Computed properties of Na2Re2AsP (P4mm)

The starting structure is that of NaMnAs (P4/nmm), with Mn replaced by Re and half of the As replaced by P in one ordered arrangement.

Structure relaxed by PBE in the program GPAW. Relaxed separately: the machine-learned potential PET-OMat-S.

Computing times, on virtual CPUs of a shared server
Method | k-points | One run
PBE (GPAW) | 9×9×5 | 81 s on 2 CPUs
r2SCAN (VASP) | 9×9×5 | not given
PET-OMat-S | n/a | under 1 s on 1 CPU
One run is the wall time to compute the 6-atom cell from scratch, at fixed geometry with those k-points, plus any analysis of its bands, orbitals and charges, which differs between methods.

The density of states is a broadened average over interpolated bands, and can be 20% or more from the value at the Fermi level itself. The formation energy's elemental references include orthorhombic P.

The crystal is tetragonal (P4mm). Its primitive cell in POSCAR format:
Na2Re2AsP
1.0
-3.9665 0 0
0 -3.9665 0
0 0 7.1986
Na P As Re
2 1 1 2
Direct
0.5 0.5 0.6448
0 0 0.3602
0 0 0.7965
0.5 0.5 0.2141
0.5 0 0.9922
0 0.5 0.9922

Property | PBE | PET-OMat-S
Formation energy (eV/atom) | −0.133 | −0.143
Volume per atom (Å³) | 18.88 | 19.03
Bulk modulus (GPa) | n/a | 59
Density of states at E_F (states/eV per atom) | 0.50 | n/a

It has no band gap in PBE, and the states at the Fermi level are mainly Re d.

At 0 K, PET-OMat-S finds no imaginary vibration in a supercell of 24 atoms.